Relaxed structures: TaVO5

The amount of N in TaVO5 was varied, by putting it in place of one O atom (site 3 of 6) in cells of 28 and 14 atoms. In each cell the atoms and the lattice relaxed.

TaVO5 (Pmm2), relaxed in r2SCAN (VASP):
{"group": "Pmm2", "cell": {"a": 3.719, "b": 12.414, "c": 3.931}, "sites": [["O", "1a", 0, 0, 0.0019], ["O", "1d", 0.5, 0.5, 0.9827], ["O", "2g", 0, 0.1419, 0.4967], ["O", "2g", 0, 0.3015, 0.9934], ["O", "2h", 0.5, 0.1707, 0.0067], ["O", "2h", 0.5, 0.3463, 0.477], ["Ta", "2h", 0.5, 0.3468, 0.9442], ["V", "2g", 0, 0.14, 0.0897]]}

TaVO5 (Pmm2), relaxed in LDA+U (SIESTA):
{"group": "Pmm2", "cell": {"a": 3.695, "b": 12.309, "c": 3.85}, "sites": [["O", "1a", 0, 0, 0.0012], ["O", "1d", 0.5, 0.5, 0.9797], ["O", "2g", 0, 0.1441, 0.5046], ["O", "2g", 0, 0.302, 0.991], ["O", "2h", 0.5, 0.1712, 0.0046], ["O", "2h", 0.5, 0.3457, 0.472], ["Ta", "2h", 0.5, 0.3467, 0.9509], ["V", "2g", 0, 0.1409, 0.0865]]}

N substituting for O (site 3 of 6) in TaVO5 (Pmm2), 5% N, spin-polarized, relaxed in r2SCAN (VASP):
28
Lattice="-3.7226 0.0124 -3.9068 3.7226 0.0124 -3.9068 0 -12.5015 0.0393" pbc="T T T"
V 0 -1.757 -7.55
V 0 -10.754 -7.455
O -1.777 -4.289 -5.899
O 1.777 -4.289 -5.899
N 0 -1.834 -5.862
O 0 -10.691 -5.849
Ta -1.865 -8.172 -4.088
Ta 1.865 -8.172 -4.088
Ta -1.854 -4.366 -4.036
Ta 1.854 -4.366 -4.036
O 0 -12.486 -3.884
O -1.85 -10.334 -3.871
O 1.85 -10.334 -3.871
O 0 -8.717 -3.9
O -1.846 -6.247 -3.941
O 1.846 -6.247 -3.941
O 0 -3.77 -3.821
O -1.885 -2.093 -3.83
O 1.885 -2.093 -3.83
V 0 -10.724 -3.558
V 0 -1.709 -3.597
O 0 -10.71 -1.956
O -1.875 -8.144 -2.023
O 1.875 -8.144 -2.023
O 0 -1.745 -1.984
O 0 -3.815 -0.098
O 0 -12.463 0.026
O 0 -8.722 -0.026

N substituting for O (site 3 of 6) in TaVO5 (Pmm2), 5% N, spin-polarized, relaxed in PBE (VASP):
28
Lattice="-3.7577 0.007 -3.9468 3.7577 0.007 -3.9468 0 -12.5933 0.022" pbc="T T T"
O 0 -12.541 -7.839
V 0 -1.778 -7.581
V 0 -10.832 -7.536
O 0 -10.762 -5.927
N 0 -1.821 -5.929
Ta -1.88 -8.23 -4.14
Ta 1.88 -8.23 -4.14
Ta -1.874 -4.399 -4.096
Ta 1.874 -4.399 -4.096
O 0 -12.569 -3.96
O -1.872 -6.297 -3.989
O 1.872 -6.297 -3.989
O -1.868 -10.406 -3.915
O 1.868 -10.406 -3.915
O 0 -8.771 -3.927
O 0 -3.828 -3.943
O -1.883 -2.142 -3.903
O 1.883 -2.142 -3.903
V 0 -1.724 -3.671
V 0 -10.81 -3.598
O 0 -10.83 -1.991
O -1.91 -8.2 -2.043
O 1.91 -8.2 -2.043
O -1.882 -4.361 -2.022
O 1.882 -4.361 -2.022
O 0 -1.758 -2.05
O 0 -8.774 -0.051
O 0 -3.844 -0.017

N substituting for O (site 3 of 6) in TaVO5 (Pmm2), 5% N, spin-polarized, relaxed in LDA+U (SIESTA):
28
Lattice="-3.6818 0.0097 -3.7887 3.6818 0.0097 -3.7887 0 -12.3793 0.0299" pbc="T T T"
O 0 -12.336 -7.342
V 0 -10.621 -7.26
V 0 -1.771 -7.341
O -1.56 -8.037 -5.757
O 1.56 -8.037 -5.757
O 0 -10.365 -5.657
O -1.56 -4.23 -5.727
O 1.56 -4.23 -5.727
N 0 -1.979 -5.673
O 0 -12.36 -3.981
Ta -1.833 -8.098 -3.917
Ta 1.833 -8.098 -3.917
Ta -1.832 -4.319 -3.861
Ta 1.832 -4.319 -3.861
O -1.828 -10.232 -3.773
O 1.828 -10.232 -3.773
O -1.848 -6.188 -3.834
O 1.848 -6.188 -3.834
O -1.835 -2.104 -3.768
O 1.835 -2.104 -3.768
V 0 -10.66 -3.485
O 0 -8.614 -3.523
O 0 -3.771 -3.513
V 0 -1.694 -3.549
O 0 -10.824 -1.876
O 0 -1.555 -1.92
O 0 -8.661 -0.306
O 0 -3.759 -0.3

N substituting for O (site 3 of 6) in TaVO5 (Pmm2), 10% N, spin-polarized, relaxed in r2SCAN (VASP):
14
Lattice="-3.7286 0 0 0 0.0232 -3.8892 0 -12.5728 0.0734" pbc="T T T"
O -1.864 -2.093 -3.773
V 0 -1.745 -3.676
V 0 -10.803 -3.54
O -1.864 -8.167 -1.991
N 0 -1.776 -1.967
O 0 -10.761 -1.93
O -1.864 -4.309 -1.94
Ta -1.864 -8.248 -0.145
O 0 -12.533 0.043
O -1.864 -10.391 0.043
O 0 -8.774 0.008
O -1.864 -6.305 -0.005
Ta -1.864 -4.437 -0.03
O 0 -3.838 0.007

N substituting for O (site 3 of 6) in TaVO5 (Pmm2), 10% N, spin-polarized, relaxed in PBE (VASP):
14
Lattice="-3.7666 0 0 0 0.0193 -3.9288 0 -12.6432 0.0611" pbc="T T T"
O -1.883 -2.128 -3.834
V 0 -1.764 -3.686
V 0 -10.863 -3.576
O 0 -10.836 -1.961
O -1.883 -8.213 -2.009
O -1.883 -4.356 -1.969
N 0 -1.777 -2.016
Ta -1.883 -8.287 -0.155
Ta -1.883 -4.451 -0.07
O 0 -12.601 0.042
O -1.883 -10.442 0.043
O 0 -8.808 0.005
O -1.883 -6.335 -0.01
O 0 -3.868 0.009
